Relaxed structures: PbSnO3

One point defect at a time was put into PbSnO3: Sn-on-Pb antisite; Pb-on-Sn antisite. The perfect cell has 30 atoms. Its lattice was held, and the atoms relaxed.

A neutral Sn-on-Pb antisite in PbSnO3 (R3c), 30-atom cell, relaxed in PBEsol (GPAW):
30
Lattice="-2.8873 -5.001 0 -2.8873 5.001 0 0 0 -14.0871" pbc="T T T"
Sn 0 0 -13.308
O -2.577 -3.244 -12.332
O -4.408 -1.147 -12.332
O -1.677 -0.61 -12.332
Pb -2.887 1.667 -11.909
Sn -2.887 -1.667 -10.979
O -3.193 0.088 -9.98
O -1.367 2.192 -9.98
O -4.102 2.721 -9.98
Pb 0 0 -9.551
Sn -2.887 1.667 -8.622
O -1.52 0.528 -7.622
O -4.557 1.053 -7.622
O -2.584 3.421 -7.622
Pb -2.887 -1.667 -7.23
Sn 0 0 -6.256
O -3.217 -3.232 -5.297
O -1.367 -1.17 -5.297
O -4.077 -0.599 -5.297
Pb -2.887 1.667 -4.89
Sn -2.887 -1.667 -3.931
O -2.545 0.073 -2.917
O -4.439 2.167 -2.917
O -1.679 2.76 -2.917
Sn 0 0 -2.416
Sn -2.887 1.667 -1.619
O -4.277 0.519 -0.62
O -1.198 1.038 -0.62
O -3.187 3.445 -0.62
Pb -2.887 -1.667 -0.21

A neutral Pb-on-Sn antisite in PbSnO3 (R3c), 30-atom cell, relaxed in PBEsol (GPAW):
30
Lattice="-2.8873 -5.001 0 -2.8873 5.001 0 0 0 -14.0871" pbc="T T T"
Sn 0 0 -13.32
O -2.556 -3.252 -12.325
O -4.425 -1.162 -12.325
O -1.681 -0.588 -12.325
Pb -2.887 1.667 -11.981
Sn -2.887 -1.667 -10.999
O -3.23 0.081 -10.006
O -1.342 2.163 -10.006
O -4.09 2.757 -10.006
Pb 0 0 -9.624
Sn -2.887 1.667 -8.691
O -1.586 0.473 -7.681
O -4.572 1.137 -7.681
O -2.504 3.391 -7.681
Pb -2.887 -1.667 -7.257
Pb 0 0 -6.258
O -3.289 -3.191 -5.231
O -1.366 -1.252 -5.231
O -4.007 -0.557 -5.231
Pb -2.887 1.667 -4.875
Sn -2.887 -1.667 -3.875
O -2.545 0.08 -2.881
O -4.433 2.164 -2.881
O -1.684 2.757 -2.881
Pb 0 0 -2.518
Sn -2.887 1.667 -1.565
O -4.237 0.51 -0.56
O -1.21 1.077 -0.56
O -3.215 3.415 -0.56
Pb -2.887 -1.667 -0.207
